Relaxed structures: CaSbAsO6

One point defect at a time was put into CaSbAsO6: O vacancy; Ca interstitial; Cu interstitial. The perfect cell has 27 atoms. Its lattice was held, and the atoms relaxed.

CaSbAsO6 (P312), relaxed in PBEsol (VASP):
{"group": "P312", "cell": {"a": 5.076, "c": 5.05}, "sites": [["As", "1f", "2/3", "1/3", 0.5], ["Ca", "1a", 0, 0, 0], ["O", "6l", 0.3817, 0.0203, 0.7119], ["Sb", "1d", "1/3", "2/3", 0.5]]}

A neutral O vacancy in CaSbAsO6 (P312), 27-atom cell, relaxed in PBEsol (VASP):
26
Lattice="4.3959 5.0496 -2.538 -4.3959 5.0496 -2.538 0 5.0496 5.076" pbc="T T T"
O -1.347 8.669 -4.039
O -0.019 6.436 -3.172
O -0.146 11.529 -3.149
As -1.397 7.566 -2.589
Sb 1.519 7.518 -2.505
O -0.02 8.587 -1.853
O -2.549 3.505 -1.679
O -2.643 8.688 -1.676
O -1.592 6.476 -1.033
O 1.525 11.418 -0.942
O 1.676 6.498 -0.825
Sb -2.975 7.548 -0.083
Ca -0.251 10.11 -0.065
Ca 0.046 5.143 0.141
As 2.879 7.637 0.056
O 1.653 8.795 0.718
O -1.49 3.534 0.955
O -1.629 8.511 1.06
O 2.82 11.443 1.525
O 2.642 6.704 1.603
O -2.67 11.642 1.653
O -0.149 6.499 1.942
As -1.637 7.275 2.463
Ca -4.235 10.111 2.517
Sb 1.34 7.981 2.618
O -0.062 3.619 3.171

A neutral Ca interstitial in CaSbAsO6 (P312), 27-atom cell, relaxed in PBEsol (VASP) (doubtful: the result may have an error that comes from the set-up or the analysis):
{"group": "R32", "cell": {"a": 8.792, "c": 15.149}, "sites": [["As", "3a", 0, 0, 0], ["As", "6c", 0, 0, 0.3166], ["Ca", "3b", 0, 0, 0.5], ["Ca", "9e", 0, 0.6391, 0.5], ["O", "18f", 0.0664, 0.1949, 0.747], ["O", "18f", 0.0927, 0.8937, 0.3931], ["O", "18f", 0.0941, 0.2314, 0.0784], ["Sb", "9d", 0, 0.3372, 0]]}

A neutral Cu interstitial in CaSbAsO6 (P312), 27-atom cell, relaxed in PBEsol (VASP):
28
Lattice="4.3959 5.0496 -2.538 -4.3959 5.0496 -2.538 0 5.0496 5.076" pbc="T T T"
O -0.088 6.505 -3.2
O -0.041 11.505 -3.195
Cu -1.41 4.998 -2.504
Sb 1.522 7.522 -2.503
As -1.415 7.703 -2.516
O -0.01 8.69 -1.898
O -2.673 3.491 -1.708
O -2.654 8.689 -1.607
O 2.811 3.64 -1.505
O 2.881 8.591 -1.507
O -1.485 6.505 -1.024
O -1.515 11.504 -0.985
O 1.705 6.454 -0.828
Sb -2.895 7.523 0.023
As 2.98 7.522 0.023
Ca 0.084 10.047 -0.039
Ca -0.022 15.097 0.022
Ca 0.086 4.998 0.087
O 1.703 8.59 0.874
O -1.489 8.544 1.072
O 2.811 11.405 1.549
O -2.655 6.355 1.651
O -2.669 11.551 1.753
O -0.011 6.356 1.943
Sb 1.521 7.522 2.549
As -1.417 7.342 2.561
O -0.042 3.541 3.24
O -0.09 8.54 3.247
